Relaxed structures: MgCdTe2

One point defect at a time was put into MgCdTe2: Mg-on-Cd antisite; Te vacancy (next to 1 Cd and 3 Mg); Te vacancy (next to 3 Cd and 1 Mg). The perfect cell has 28 atoms. Its lattice was held, and the atoms relaxed.

A neutral Mg-on-Cd antisite in MgCdTe2 (R3m), 28-atom cell, relaxed in PBEsol:
{"group": "R3", "cell": {"a": 12.107, "c": 22.336}, "sites": [["Cd", "9b", 0.0482, 0.2384, 0.6669], ["Cd", "9b", 0.1426, 0.7146, 0.0003], ["Mg", "3a", 0, 0, 0.0007], ["Mg", "3a", 0, 0, 0.4991], ["Mg", "9b", 0.0475, 0.2377, 0.166], ["Mg", "9b", 0.1428, 0.7144, 0.4994], ["Te", "3a", 0, 0, 0.1253], ["Te", "3a", 0, 0, 0.6241], ["Te", "9b", 0.0477, 0.2381, 0.7928], ["Te", "9b", 0.0479, 0.2383, 0.2909], ["Te", "9b", 0.1428, 0.7144, 0.1261], ["Te", "9b", 0.1445, 0.7138, 0.6244]]}

A neutral Te vacancy (next to 1 Cd and 3 Mg) in MgCdTe2 (R3m), 28-atom cell, relaxed in PBEsol:
{"group": "R3", "cell": {"a": 12.107, "c": 22.336}, "sites": [["Cd", "3a", 0, 0, 0.0531], ["Cd", "9b", 0.0524, 0.2429, 0.6614], ["Cd", "9b", 0.1342, 0.7119, 0.9964], ["Mg", "3a", 0, 0, 0.4964], ["Mg", "9b", 0.047, 0.2338, 0.1597], ["Mg", "9b", 0.148, 0.7152, 0.504], ["Te", "3a", 0, 0, 0.6214], ["Te", "9b", 0.0452, 0.2336, 0.2856], ["Te", "9b", 0.0498, 0.2393, 0.7895], ["Te", "9b", 0.137, 0.7113, 0.1241], ["Te", "9b", 0.1615, 0.7104, 0.6303]]}

A neutral Te vacancy (next to 3 Cd and 1 Mg) in MgCdTe2 (R3m), 28-atom cell, relaxed in PBEsol:
{"group": "R3", "cell": {"a": 12.107, "c": 22.336}, "sites": [["Cd", "3a", 0, 0, 0.7159], ["Cd", "9b", 0.0318, 0.1686, 0.3812], ["Cd", "9b", 0.1474, 0.7257, 0.7099], ["Mg", "3a", 0, 0, 0.1883], ["Mg", "9b", 0.044, 0.2395, 0.8819], ["Mg", "9b", 0.1462, 0.7165, 0.2187], ["Te", "3a", 0, 0, 0.8432], ["Te", "9b", 0.0484, 0.2327, 0.5065], ["Te", "9b", 0.0623, 0.2581, 0.0077], ["Te", "9b", 0.1387, 0.7155, 0.8388], ["Te", "9b", 0.1463, 0.7342, 0.3433]]}
